Cs2BiF6 (P-3m1)

The starting structure is a calculated one from the Open Quantum Materials Database.

Method
We optimised the atoms and lattice with plane-wave r2SCAN in our DFT code, keeping the symmetry. For comparison we relaxed it with the hybrid HSE06 (our DFT code), PBEsol (our DFT code) and the machine-learned potential SevenNet-0.

Computing times, on virtual CPUs of a shared AMD EPYC server
Method | k-points | One run
r2SCAN (our DFT code) | 6×6×7 | 39 s on 1 CPU
PBEsol (our DFT code) | 6×6×7 | 28 s on 1 CPU
r2SCAN+D3(BJ) (GPAW) | 6×6×7 | not given
mBEEF (VASP) | 6×6×7 | not given
HSE06 (our DFT code) | 6×6×7 | 36 s on 6 CPUs
SevenNet-0 | n/a | under 1 s on 1 CPU
One run is the wall time to compute the 9-atom cell from scratch, at fixed geometry with those k-points, plus any analysis of its bands, orbitals and charges, which differs between methods.

HSE06 tends to make a metal's bands too wide and its moments too large, so a GGA is often nearer to measurement. The density of states is a broadened average over interpolated bands, and can be 20% or more from the value at the Fermi level itself. A review of the runs doubts the density of states, as the average over energy may be far from the value at the Fermi level itself, and can even change the other way.

Properties
Formation energy (eV/atom): r2SCAN gives −2.641, HSE06 gives −2.458, PBEsol gives −2.467, SevenNet-0 gives −2.492
Volume per atom (Å³): r2SCAN gives 20.43, HSE06 gives 21.43, PBEsol gives 20.30, SevenNet-0 gives 22.25
Bulk modulus (GPa): HSE06 gives 18, PBEsol gives 21, SevenNet-0 gives 16
Density of states within 0.4 eV of E_F (states/eV per atom): r2SCAN gives 0.31, HSE06 gives 0.30, PBEsol gives 0.30
Shear modulus (GPa): HSE06 gives 8, PBEsol gives 9, SevenNet-0 gives 8
Debye temperature from elasticity (K): HSE06 gives 151, PBEsol gives 161, SevenNet-0 gives 147

It has no band gap in r2SCAN, and the states at the Fermi level are mainly F p and Bi s. It has none in HSE06 either. LDA in the program VASP disagrees on the volume per atom, giving 18.44 Å³. The hybrid N12-SX in the program VASP has no result, as it failed a test of convergence.

Stability
At 0 K, r2SCAN finds no imaginary vibration at the zone centre.

Structure
The crystal is trigonal, P-3m1 (No. 164), with a = 6.505 Å, c = 5.019 Å. Its sites are F 6i (0.3205, 0.1603, 0.229); Cs 2d (1/3, 2/3, 0.294); Bi 1a (0, 0, 0).